Crystal record: HfFe2Ge (Fm-3m)

The starting structure is a calculated one from the Alexandria database (agm002149671).

Structure relaxed by PBEsol in our DFT code. Also run on that structure: the hybrid HSE06 (our DFT code) and TASK (VASP). Relaxed separately: the machine-learned potential MACE-MPA-0.

Computing times, on virtual CPUs of a shared AMD EPYC server
Method | k-points | One run
PBEsol (our DFT code) | 8×8×8 | 12 s on 1 CPU
TASK (VASP) | 8×8×8 | not given
r2SCAN (our DFT code) | 8×8×8 | 12 s on 1 CPU
HSE06 (our DFT code) | 5×5×5 | 25 s on 1 CPU
HISS (our DFT code) | 5×5×5 | 28 s on 1 CPU
HSE06 (VASP) | 5×5×5 | not given
MACE-MPA-0 | n/a | under 1 s on 1 CPU
PBEsol+DMFT (w2dynamics) | 10×10×10 | not given
One run is the wall time to compute the 4-atom cell from scratch, at fixed geometry with those k-points, plus any analysis of its bands, orbitals and charges, which differs between methods. DMFT's k-points and times are for primitive cells, which can have fewer atoms, and one run covers its bands and all the iterations of its loop.

The properties listed below are for a state with no moment on Fe. TASK is a meta-GGA for band gaps, whose exchange depends strongly on the kinetic energy density, with LDA correlation.

The crystal is cubic (Fm-3m). Its primitive cell in POSCAR format:
HfFe2Ge
1.0
0 2.9541 2.9541
2.9541 0 2.9541
2.9541 2.9541 0
Fe Ge Hf
2 1 1
Direct
0.25 0.25 0.25
0.75 0.75 0.75
0.5 0.5 0.5
0 0 0

At 0 K, PBEsol finds no imaginary vibration at the zone centre.

Property | Method and value
Band gap (eV) | PBEsol gives 0.07, HSE06 gives 1.73, TASK gives 0.41
Formation energy (eV/atom) | PBEsol gives −0.429, MACE-MPA-0 gives −0.333
Volume per atom (Å³) | PBEsol gives 12.89, MACE-MPA-0 gives 13.32
Bulk modulus (GPa) | PBEsol gives 217, MACE-MPA-0 gives 203
Harmonic-mean hole mass (m_e) | TASK gives 0.28
Shear modulus (GPa) | PBEsol gives 113, MACE-MPA-0 gives 94
Debye temperature from elasticity (K) | PBEsol gives 440, MACE-MPA-0 gives 404
Highest TO phonon at Γ (cm⁻¹) | PBEsol gives 275, MACE-MPA-0 gives 229

The PBEsol gap is so narrow that the bands may be crossed or inverted. r2SCAN in our DFT code disagrees on the formation energy, giving −0.143 eV/atom. The hybrid HISS in our DFT code disagrees on the band gap, giving 2.19 eV. Dynamical mean-field theory (PBEsol+DMFT in w2dynamics; U = 6.6 eV and J = 0.82 eV on Fe d) describes the paramagnet at 600 K. Such results depend on U and J. The paramagnet is a semimetal, or has a gap too narrow to survive at this temperature. It has no large unscreened d moment.